Relaxed structures: Hf3Si3N8

One point defect at a time was put into Hf3Si3N8: Si vacancy; Si-on-Hf antisite; H interstitial. The perfect cell has 28 atoms. Its lattice was held, and the atoms relaxed.

A neutral Si vacancy in Hf3Si3N8 (R3), 28-atom cell, relaxed in PBEsol (VASP):
27
Lattice="4.5665 -2.6364 4.4448 -4.5665 -2.6364 4.4448 0 -5.2729 -4.4448" pbc="T T T"
N 0.239 -3.226 -2.135
N 1.971 -6.676 -1.858
N -2.07 -6.159 -1.867
Si -2.731 -7.351 -0.797
N -0.003 -5.267 -0.38
N -2.63 -4.165 0.439
N 2.284 -3.549 0.429
N 2.73 -6.144 0.794
N -2.146 -7.285 0.852
N -0.621 -2.542 1.03
N -0.051 -5.345 1.116
Si -0.47 -7.106 1.434
Si 1.69 -4.836 1.395
Si -1.334 -4.003 1.534
Hf -2.909 -7.015 3.013
Hf 3.015 -6.745 2.989
Hf -0.045 -1.931 2.953
N -0.627 -7.478 3.115
N 1.897 -4.822 3.052
N -1.825 -3.613 3.174
Si -1.237 -9.103 3.648
N 0.356 -2.894 4.829
Hf 1.892 -4.455 5.083
Hf -1.586 -4.283 5.211
Hf -0.05 -7.117 5.376
N 0.065 -5.221 6.298
N 0.1 -4.947 7.78

A neutral Si-on-Hf antisite in Hf3Si3N8 (R3), 28-atom cell, relaxed in PBEsol (VASP):
28
Lattice="4.5665 -2.6364 4.4448 -4.5665 -2.6364 4.4448 0 -5.2729 -4.4448" pbc="T T T"
N -2.354 -6.244 -1.772
N 0.193 -5.199 -1.26
Si 3.297 -6.659 -0.741
Si -0.473 -1.717 -0.717
Si -2.858 -7.423 -0.619
N 2.106 -3.672 0.118
N 0.237 -7.934 0.425
N -2.47 -4.269 0.382
N 2.746 -6.215 0.886
N -0.609 -2.422 0.905
N -2.296 -7.147 1.203
Si 1.73 -4.848 1.4
Si -1.27 -3.969 1.549
Si -0.553 -6.992 1.631
N -0.011 -5.255 1.706
N -4.15 -5.302 2.604
N 2.095 -1.891 2.6
Hf 2.978 -6.973 2.91
Si -3.163 -6.684 2.914
Hf 0.077 -1.873 2.912
N 2.44 -4.63 3.063
N -0.482 -7.827 3.155
N -1.828 -3.482 3.182
Hf 0.103 -7.197 5.097
Hf -1.678 -4.412 5.146
Hf 1.602 -4.198 5.153
N 0.022 -5.286 5.559
N 0.004 -5.286 8.391

A neutral H interstitial in Hf3Si3N8 (R3), 28-atom cell, spin-polarized, relaxed in PBEsol (VASP):
29
Lattice="4.5665 -2.6364 4.4448 -4.5665 -2.6364 4.4448 0 -5.2729 -4.4448" pbc="T T T"
N 0.023 -5.389 -1.136
Si -2.748 -7.399 -0.682
Si -0.395 -1.649 -0.692
N 0.448 -7.95 0.437
N -2.46 -4.177 0.371
N 2.154 -3.541 0.383
N -2.077 -7.158 0.916
N 2.834 -6.105 0.892
N -0.611 -2.319 0.935
Si -0.414 -6.907 1.493
Si 1.781 -4.778 1.498
Si -1.209 -3.916 1.505
N 0.045 -5.186 1.69
N 1.955 -8.725 2.631
N 2.226 -1.556 2.594
H 1.01 -8.266 2.699
N -4.161 -5.36 2.665
Hf -2.883 -6.992 2.94
Hf 3.052 -6.844 2.917
Hf 0.3 -1.999 2.925
N -0.546 -7.617 3.143
N 2.495 -4.518 3.103
N -1.716 -3.403 3.113
Si -1.129 -9.214 3.748
Hf -1.567 -4.315 5.112
Hf 1.687 -4.34 5.109
Hf 0.108 -7.152 5.197
N 0.048 -5.267 5.679
N 0.102 -5.214 8.408
